YHfZrTi (Cm)

YHfZrTi was modelled from YHfZr2 (Pmm2; itself made from HfZr by substitution) by replacing 50% of the Zr by Ti in an ordered pattern.

The geometry is from PBE (Quantum ESPRESSO, 45 Ry cutoff) under symmetry constraints. Values from the machine-learned potential PET-OMat-S follow a separate relaxation.

Computing times, on virtual CPUs of a shared server
Method | k-points | One run
PBE (Quantum ESPRESSO) | 7×7×7 | 4.7 min on 8 CPUs
TPSS (Quantum ESPRESSO) | 7×7×7 | 12 min on 16 CPUs
PET-OMat-S | n/a | under 1 s on 1 CPU
One run is the wall time to compute the 8-atom cell from scratch, at fixed geometry with those k-points, plus any analysis of its bands, orbitals and charges, which differs between methods.

The density of states is a broadened average over interpolated bands, and can be 20% or more from the value at the Fermi level itself.

Formation energy (eV/atom): PBE gives 0.133, PET-OMat-S gives 0.138
Volume per atom (Å³): PBE gives 23.57, PET-OMat-S gives 23.51
Bulk modulus (GPa): PET-OMat-S gives 70
Density of states within 0.4 eV of E_F (states/eV per atom): PBE gives 1.23

It has no band gap in PBE.

At 0 K, PET-OMat-S finds no imaginary vibration in a supercell of 64 atoms. In PBE it is unstable against its elements.

The crystal is monoclinic (Cm). Its primitive cell in fractional coordinates:
a, b, c = 6.02, 6.02, 6.603 Å; α, β, γ = 105.45°, 105.45°, 114.93°
Y 0.601 0.0778 0.6737
Y 0.0778 0.601 0.6737
Ti 0.0129 0.0129 0.0323
Ti 0.9959 0.9959 0.4646
Zr 0.4974 0.4974 0.0036
Zr 0.4745 0.4745 0.4743
Hf 0.0835 0.5903 0.1722
Hf 0.5903 0.0835 0.1722